Relaxed structures: ZnHfO3

In ZnHfO3, every Zn atom was replaced by Mg, Cu or Cd. Each began in the structure of ZnHfO3, and the atoms and the lattice relaxed within its symmetry.

MgHfO3 (R-3), relaxed in r2SCAN (VASP):
{"group": "R-3", "cell": {"a": 5.286, "c": 14.071}, "sites": [["Hf", "6c", 0, 0, 0.3559], ["Mg", "6c", 0, 0, 0.1449], ["O", "18f", 0.006, 0.303, 0.2515]]}

MgHfO3 (R-3), relaxed in PBEsol (VASP):
{"group": "R-3", "cell": {"a": 5.289, "c": 14.05}, "sites": [["Hf", "6c", 0, 0, 0.3558], ["Mg", "6c", 0, 0, 0.1443], ["O", "18f", 0.0065, 0.3026, 0.2516]]}

CuHfO3 (R-3), spin-polarized, unstable to distortion according to a learned potential, relaxed in PBEsol (VASP):
{"group": "R-3", "cell": {"a": 5.301, "c": 13.783}, "sites": [["Cu", "6c", 0, 0, 0.1447], ["Hf", "6c", 0, 0, 0.3556], ["O", "18f", 0.0029, 0.3022, 0.2515]]}

CdHfO3 (R-3), relaxed in r2SCAN (VASP):
{"group": "R-3", "cell": {"a": 5.509, "c": 14.977}, "sites": [["Cd", "6c", 0, 0, 0.1359], ["Hf", "6c", 0, 0, 0.3489], ["O", "18f", 0.0201, 0.3852, 0.924]]}

CdHfO3 (R-3), held on the lattice of ZnHfO3, relaxed in r2SCAN (VASP):
{"group": "R-3", "cell": {"a": 5.326, "c": 14.024}, "sites": [["Cd", "6c", 0, 0, 0.1308], ["Hf", "6c", 0, 0, 0.352], ["O", "18f", 0.0243, 0.6344, 0.9199]]}

CdHfO3 (R-3), held on the lattice of ZnHfO3, relaxed in PBEsol (VASP):
{"group": "R-3", "cell": {"a": 5.322, "c": 13.956}, "sites": [["Cd", "6c", 0, 0, 0.1299], ["Hf", "6c", 0, 0, 0.3523], ["O", "18f", 0.0253, 0.6349, 0.9195]]}
